Relaxed structures: InGaO3

A uniaxial stress strained InGaO3 along [010]. Positive strain is tensile. Indices refer to the conventional cell of the ordered crystal (Cm). The atoms and the rest of the lattice relaxed, so that the only stress is the imposed one.

InGaO3 (Cm), -1.2% uniaxial strain along [010], relaxed in PBE (doubtful: the result may have an error that comes from the set-up or the analysis):
{"group": "Cm", "cell": {"a": 12.961, "b": 3.232, "c": 6.135, "beta": 101.16}, "sites": [["Ga", "2a", 0.3422, 0, 0.689], ["Ga", "2a", 0.4047, 0.5, 0.1981], ["In", "2a", 0.0813, 0, 0.814], ["In", "2a", 0.1593, 0.5, 0.3364], ["O", "2a", 0.1726, 0, 0.1194], ["O", "2a", 0.1847, 0, 0.5874], ["O", "2a", 0.3332, 0.5, 0.4407], ["O", "2a", 0.3446, 0.5, 0.8886], ["O", "2a", 0.4855, 0, 0.2242], ["O", "2a", 0.4919, 0, 0.7022]]}

InGaO3 (Cm), -2.4% uniaxial strain along [010], relaxed in PBE (doubtful: the result may have an error that comes from the set-up or the analysis):
{"group": "Cm", "cell": {"a": 13.026, "b": 3.193, "c": 6.128, "beta": 100.73}, "sites": [["Ga", "2a", 0.3423, 0, 0.688], ["Ga", "2a", 0.4047, 0.5, 0.1977], ["In", "2a", 0.0807, 0, 0.8168], ["In", "2a", 0.1592, 0.5, 0.3388], ["O", "2a", 0.1731, 0, 0.1192], ["O", "2a", 0.1847, 0, 0.5901], ["O", "2a", 0.3328, 0.5, 0.4404], ["O", "2a", 0.3447, 0.5, 0.889], ["O", "2a", 0.4863, 0, 0.2217], ["O", "2a", 0.4915, 0, 0.6982]]}

InGaO3 (Cm), -3.6% uniaxial strain along [010], relaxed in PBE (doubtful: the result may have an error that comes from the set-up or the analysis):
{"group": "Cm", "cell": {"a": 13.091, "b": 3.154, "c": 6.126, "beta": 100.39}, "sites": [["Ga", "2a", 0.3423, 0, 0.6871], ["Ga", "2a", 0.4045, 0.5, 0.1974], ["In", "2a", 0.0806, 0, 0.8191], ["In", "2a", 0.159, 0.5, 0.3405], ["O", "2a", 0.1738, 0, 0.1187], ["O", "2a", 0.1847, 0, 0.5923], ["O", "2a", 0.3324, 0.5, 0.4401], ["O", "2a", 0.3446, 0.5, 0.8895], ["O", "2a", 0.487, 0, 0.2198], ["O", "2a", 0.4912, 0, 0.6955]]}

InGaO3 (Cm), -3.6% uniaxial strain along [010], other dimensions held, relaxed in PBE (doubtful: the result may have an error that comes from the set-up or the analysis):
{"group": "Cm", "cell": {"a": 12.886, "b": 3.154, "c": 6.133, "beta": 101.3}, "sites": [["Ga", "2a", 0.3423, 0, 0.6871], ["Ga", "2a", 0.4019, 0.5, 0.1965], ["In", "2a", 0.083, 0, 0.8202], ["In", "2a", 0.1578, 0.5, 0.3397], ["O", "2a", 0.1776, 0, 0.1213], ["O", "2a", 0.1838, 0, 0.5897], ["O", "2a", 0.3331, 0.5, 0.442], ["O", "2a", 0.3427, 0.5, 0.8879], ["O", "2a", 0.4857, 0, 0.219], ["O", "2a", 0.4921, 0, 0.6967]]}
